Relaxed structures: Hf2Ni4ZnAl

Films of Hf2Ni4ZnAl were cut with (10-10) or (11-20) faces. Each has the bulk's composition, and bare surfaces. The in-plane lattice was held at the bulk's, and all atoms relaxed.

The (11-20) surface of Hf2Ni4ZnAl (P-3m1), 10.1 Å film, relaxed in r2SCAN:
40
Lattice="7.9672 0 0 0 7.0065 0 0 0 21.0839" pbc="T T F"
Zn 0 3.503 6.439
Al 3.984 3.503 6.465
Ni 4.681 1.169 6.573
Ni 7.212 1.168 6.551
Ni 0.755 5.838 6.551
Ni 3.286 5.837 6.573
Hf 1.975 1.158 6.688
Hf 5.992 5.849 6.688
Zn 0 0 8.528
Al 3.984 0 8.547
Ni 0.679 2.348 8.507
Ni 3.292 2.347 8.526
Hf 5.982 2.305 8.498
Hf 1.985 4.702 8.498
Ni 4.675 4.659 8.526
Ni 7.288 4.659 8.507
Hf 1.964 1.152 10.542
Ni 4.644 1.18 10.542
Ni 7.275 1.184 10.542
Zn 0 3.503 10.542
Al 3.984 3.503 10.542
Ni 0.693 5.822 10.542
Ni 3.323 5.826 10.542
Hf 6.003 5.854 10.542
Al 3.984 0 12.537
Zn 0 0 12.556
Ni 0.679 2.348 12.576
Ni 3.292 2.347 12.557
Hf 5.982 2.305 12.586
Hf 1.985 4.702 12.586
Ni 4.675 4.659 12.557
Ni 7.288 4.659 12.576
Hf 1.975 1.158 14.395
Hf 5.992 5.849 14.395
Ni 4.681 1.169 14.511
Ni 7.212 1.168 14.533
Ni 0.755 5.838 14.533
Ni 3.286 5.837 14.511
Zn 0 3.503 14.645
Al 3.984 3.503 14.618

The (11-20) surface of Hf2Ni4ZnAl (P-3m1), 10.1 Å film, relaxed in PBEsol:
40
Lattice="7.8903 0 0 0 6.998 0 0 0 21.0839" pbc="T T F"
Zn 0 3.499 6.438
Al 3.945 3.499 6.459
Ni 4.631 1.162 6.576
Ni 7.151 1.161 6.557
Ni 0.739 5.837 6.557
Ni 3.259 5.836 6.576
Hf 1.952 1.153 6.69
Hf 5.939 5.845 6.69
Zn 0 0 8.536
Ni 0.677 2.347 8.514
Ni 3.261 2.345 8.528
Hf 5.927 2.307 8.495
Hf 1.963 4.691 8.495
Ni 4.629 4.653 8.528
Ni 7.214 4.651 8.514
Al 3.945 0 8.552
Hf 1.941 1.156 10.542
Ni 4.603 1.179 10.542
Ni 7.195 1.184 10.542
Zn 0 3.499 10.542
Al 3.945 3.499 10.542
Ni 0.695 5.814 10.542
Ni 3.287 5.819 10.542
Hf 5.949 5.842 10.542
Zn 0 0 12.548
Al 3.945 0 12.532
Ni 0.677 2.347 12.57
Ni 3.261 2.345 12.556
Hf 5.927 2.307 12.589
Hf 1.963 4.691 12.589
Ni 4.629 4.653 12.556
Ni 7.214 4.651 12.57
Hf 1.952 1.153 14.394
Hf 5.939 5.845 14.394
Ni 4.631 1.162 14.508
Ni 7.151 1.161 14.526
Ni 0.739 5.837 14.526
Ni 3.259 5.836 14.508
Zn 0 3.499 14.646
Al 3.945 3.499 14.625
